Computed properties of KPb2 (Fd-3m)

This crystal was derived from KBi2 (Fd-3m) by replacing Bi by Pb.

Method
r2SCAN: meta-GGA DFT (VASP), gave the structure
PBE: plane-wave DFT (VASP), relaxed for itself
SevenNet-0: machine-learned potential, relaxed for itself
TPSS: meta-GGA DFT (VASP), relaxed for itself

Computing times, on virtual CPUs of a shared server
Method | k-points | One run
r2SCAN (VASP) | 7×7×7 | not given
r2SCAN (GPAW) | 7×7×7 | 3.4 min on 4 CPUs
PBE (VASP) | 7×7×7 | not given
TPSS (VASP) | 7×7×7 | not given
SevenNet-0 | n/a | under 1 s on 1 CPU
One run is the wall time to compute the 6-atom cell from scratch, at fixed geometry with those k-points, plus any analysis of its bands, orbitals and charges, which differs between methods.

The density of states is a broadened average over interpolated bands, and can be 20% or more from the value at the Fermi level itself.

Structure
The crystal is cubic, Fd-3m (No. 227, origin choice 1), with a = 9.495 Å. Its sites are K 8b (0, 0, 1/2); Pb 16c (0.125, 0.125, 0.125).

Properties
Property | Method and value
Formation energy (eV/atom) | r2SCAN gives −0.242, PBE gives −0.163, SevenNet-0 gives −0.197, TPSS gives −0.117
Volume per atom (Å³) | r2SCAN gives 35.66, PBE gives 37.04, SevenNet-0 gives 37.01, TPSS gives 36.19
Bulk modulus (GPa) | PBE gives 23, SevenNet-0 gives 21
Density of states at E_F (states/eV per atom) | r2SCAN gives 0.82, PBE gives 0.83, TPSS gives 0.82
Shear modulus (GPa) | PBE gives 7, SevenNet-0 gives 9
Debye temperature from elasticity (K) | PBE gives 100, SevenNet-0 gives 113
Highest phonon at Γ (cm⁻¹) | PBE gives 96, SevenNet-0 gives 78

It has no band gap in r2SCAN, and the states at the Fermi level are mainly Pb p. With 9×9×9 k-points in place of 7×7×7, r2SCAN gives a density of states at E_F of 0.51 states/eV per atom.

Stability
At 0 K, PBE finds no imaginary vibration at the zone centre, though SevenNet-0 finds it unstable, with imaginary vibration at the zone centre (down to 27i cm⁻¹).